Relaxed structures: LaBi2FeO6

In LaBi2FeO6, every La atom was replaced by Al, Sc, Y or Lu. Each began in the structure of LaBi2FeO6, and the atoms and the lattice relaxed within its symmetry.

YBi2FeO6 (R3), held on the lattice of LaBi2FeO6, spin-polarized, relaxed in PBE (VASP):
{"group": "R3", "cell": {"a": 5.974, "c": 15.03}, "sites": [["Bi", "3a", 0, 0, 0.4839], ["Bi", "3a", 0, 0, 0.9911], ["Fe", "3a", 0, 0, 0.2752], ["O", "9b", 0.0107, 0.5739, 0.5558], ["O", "9b", 0.0401, 0.4275, 0.0502], ["Y", "3a", 0, 0, 0.7779]]}
